Relaxed structures: GaSb

One point defect at a time was put into strained GaSb: Ga vacancy; Sb vacancy. The perfect cell has 32 atoms. Its lattice was held, and the atoms relaxed.

A neutral Ga vacancy in GaSb (I-4m2), under +3% of biaxial strain in the (001) plane, 32-atom cell, relaxed in PBEsol (GPAW):
{"group": "I-42m", "cell": {"a": 12.591, "c": 11.871}, "sites": [["Ga", "2b", 0, 0, 0.5], ["Ga", "4c", 0, 0.5, 0], ["Ga", "8i", 0.2491, 0.2491, 0.0049], ["Ga", "16j", 0.0035, 0.245, 0.2411], ["Sb", "8i", 0.1137, 0.1137, 0.1027], ["Sb", "8i", 0.124, 0.124, 0.6292], ["Sb", "16j", 0.1251, 0.3719, 0.3735]]}

A neutral Sb vacancy in GaSb (I-4m2), under +3% of biaxial strain in the (001) plane, 32-atom cell, relaxed in PBEsol (GPAW):
31
Lattice="8.9031 0 5.9354 8.9031 0 -5.9354 0 8.9031 5.9354" pbc="T T T"
Ga 11.068 2.19 -2.938
Sb 6.7 0.005 -1.463
Sb 11.124 4.456 -1.47
Sb 11.172 0.005 -1.416
Ga 13.817 0.005 -0.56
Ga 4.487 0.005 0.043
Ga 8.847 4.392 -0.008
Ga 8.915 0.005 0.069
Ga 13.358 4.446 0.056
Ga 4.455 4.468 0.056
Ga 0.366 0.005 0.226
Sb 13.339 2.101 1.328
Sb 4.407 2.214 1.544
Sb 17.723 2.286 1.493
Sb 8.819 6.628 1.493
Sb 13.31 6.7 1.544
Sb 8.781 2.19 1.601
Ga 11.118 2.242 2.904
Ga 15.461 2.201 2.938
Ga 6.558 6.713 2.938
Ga 11.068 6.724 2.998
Ga 6.527 2.047 3.22
Ga 15.43 6.867 3.22
Sb 11.218 0.005 4.391
Sb 15.53 4.446 4.441
Sb 6.626 4.468 4.441
Sb 11.124 4.458 4.465
Ga 8.847 4.522 5.927
Sb 13.339 6.812 7.263
Sb 8.781 6.724 7.537
Ga 11.118 6.672 8.839
